Relaxed structures: MnBi2Te4

One point defect at a time was put into MnBi2Te4: Mn vacancy; Te vacancy (next to 3 Bi). The perfect cell has 28 atoms. Its lattice was held, and the atoms relaxed.

A neutral Mn vacancy in MnBi2Te4 (R-3m), 28-atom cell, spin-polarized, relaxed in PBE+D3(BJ) (VASP):
{"group": "R-3m", "cell": {"a": 8.559, "c": 40.388}, "sites": [["Bi", "6c", 0, 0, 0.4168], ["Bi", "18h", 0.0012, 0.5006, 0.576], ["Mn", "9e", 0, 0.5, 0], ["Te", "6c", 0, 0, 0.1351], ["Te", "6c", 0, 0, 0.2959], ["Te", "18h", 0.0048, 0.5024, 0.1329], ["Te", "18h", 0.0056, 0.5028, 0.298]]}

A neutral Te vacancy (next to 3 Bi) in MnBi2Te4 (R-3m), 28-atom cell, spin-polarized, relaxed in PBE+D3(BJ) (VASP):
{"group": "R3m", "cell": {"a": 8.559, "c": 40.388}, "sites": [["Bi", "3a", 0, 0, 0.0745], ["Bi", "3a", 0, 0, 0.9239], ["Bi", "9b", 0.1678, 0.3357, 0.4101], ["Bi", "9b", 0.1809, 0.3618, 0.2576], ["Mn", "3a", 0, 0, 0.4993], ["Mn", "9b", 0.1705, 0.3409, 0.8338], ["Te", "3a", 0, 0, 0.2073], ["Te", "3a", 0, 0, 0.3666], ["Te", "3a", 0, 0, 0.7975], ["Te", "9b", 0.0003, 0.5001, 0.2033], ["Te", "9b", 0.0038, 0.5019, 0.7964], ["Te", "9b", 0.0059, 0.5029, 0.3653], ["Te", "9b", 0.1683, 0.3366, 0.9659]]}
